Computed properties of BaIrAlO6 (P312)

The starting structure is a calculated one from the Alexandria database (agm005093934).

r2SCAN: meta-GGA DFT (our DFT code), gave the structure
PBEsol: plane-wave DFT (our DFT code), relaxed for itself
MACE-MPA-0+D3(BJ): machine-learned potential, relaxed for itself

Computing times, on virtual CPUs of a shared AMD EPYC server
Method | k-points | One run
r2SCAN (our DFT code) | 5×5×4 | 27 s on 1 CPU
r2SCAN (VASP) | 5×5×4 | not given
PBEsol (our DFT code) | 5×5×4 | 21 s on 1 CPU
r2SCAN+D3(BJ) (our DFT code) | 5×5×4 | 18 s on 1 CPU
TM (VASP) | 5×5×4 | not given
HSE06 (our DFT code) | 3×3×3 | 39 s on 1 CPU
MACE-MPA-0+D3(BJ) | n/a | under 1 s on 1 CPU
One run is the wall time to compute the 9-atom cell from scratch, at fixed geometry with those k-points, plus any analysis of its bands, orbitals and charges, which differs between methods. Semilocal runs correct the energies, forces and stresses of HSE06 (our DFT code) for a coarse k-mesh, and a single run's time leaves them out.

The crystal is trigonal (P312). Its primitive cell in fractional coordinates:
a, b, c = 5.094, 5.094, 5.683 Å; α, β, γ = 90°, 90°, 120°
O 0.0005 0.4059 0.6915
O 0.5941 0.5946 0.6915
O 0.4054 0.9995 0.6915
O 0.5941 0.9995 0.3085
O 0.4054 0.4059 0.3085
O 0.0005 0.5946 0.3085
Al 0.3333 0.6667 0.5
Ba 0 0 0
Ir 0.6667 0.3333 0.5

Ba has 6 O at 2.71 Å; Al has 6 O at 1.89 Å; Ir has 6 O at 1.89 Å.

At 0 K, PBEsol finds no imaginary vibration at the zone centre.

Property | r2SCAN | PBEsol | MACE-MPA-0+D3(BJ)
Formation energy (eV/atom) | −1.931 | −1.843 | −1.972
Volume per atom (Å³) | 14.19 | 14.12 | 14.62
Bulk modulus (GPa) | n/a | 96 | 92
Shear modulus (GPa) | n/a | 37 | 36
Debye temperature from elasticity (K) | n/a | 344 | 343
Highest TO phonon at Γ (cm⁻¹) | n/a | 738 | 679

It has no band gap in r2SCAN.